Relaxed structures: RhCu7

In RhCu7 at 10 GPa, every Cu atom was replaced by Al or Ru. Each began in the structure of RhCu7, and the atoms and the lattice relaxed at 10 GPa within its symmetry.

RhCu7 (P-6m2), at 10 GPa, relaxed in PBEsol (VASP):
{"group": "P-6m2", "cell": {"a": 3.973, "c": 7.1}, "sites": [["Cu", "1d", "1/3", "2/3", 0.5], ["Cu", "1e", "2/3", "1/3", 0], ["Cu", "1f", "2/3", "1/3", 0.5], ["Cu", "2g", 0, 0, 0.3381], ["Cu", "2h", "1/3", "2/3", 0.1715], ["Rh", "1a", 0, 0, 0]]}

RhAl7 (P-6m2), at 10 GPa, relaxed in r2SCAN (VASP):
{"group": "P-6m2", "cell": {"a": 4.262, "c": 7.588}, "sites": [["Al", "1d", "1/3", "2/3", 0.5], ["Al", "1e", "2/3", "1/3", 0], ["Al", "1f", "2/3", "1/3", 0.5], ["Al", "2g", 0, 0, 0.327], ["Al", "2h", "1/3", "2/3", 0.1681], ["Rh", "1a", 0, 0, 0]]}

RhAl7 (P-6m2), at 10 GPa, relaxed in PBEsol (VASP):
{"group": "P-6m2", "cell": {"a": 4.268, "c": 7.58}, "sites": [["Al", "1d", "1/3", "2/3", 0.5], ["Al", "1e", "2/3", "1/3", 0], ["Al", "1f", "2/3", "1/3", 0.5], ["Al", "2g", 0, 0, 0.326], ["Al", "2h", "1/3", "2/3", 0.168], ["Rh", "1a", 0, 0, 0]]}

RhRu7 (P-6m2), at 10 GPa, relaxed in r2SCAN (VASP):
{"group": "P-6m2", "cell": {"a": 4.157, "c": 7.692}, "sites": [["Rh", "1a", 0, 0, 0], ["Ru", "1d", "1/3", "2/3", 0.5], ["Ru", "1e", "2/3", "1/3", 0], ["Ru", "1f", "2/3", "1/3", 0.5], ["Ru", "2g", 0, 0, 0.3394], ["Ru", "2h", "1/3", "2/3", 0.1602]]}

RhRu7 (P-6m2), at 10 GPa, relaxed in PBEsol (VASP):
{"group": "P-6m2", "cell": {"a": 4.136, "c": 7.632}, "sites": [["Rh", "1a", 0, 0, 0], ["Ru", "1d", "1/3", "2/3", 0.5], ["Ru", "1e", "2/3", "1/3", 0], ["Ru", "1f", "2/3", "1/3", 0.5], ["Ru", "2g", 0, 0, 0.3391], ["Ru", "2h", "1/3", "2/3", 0.1606]]}
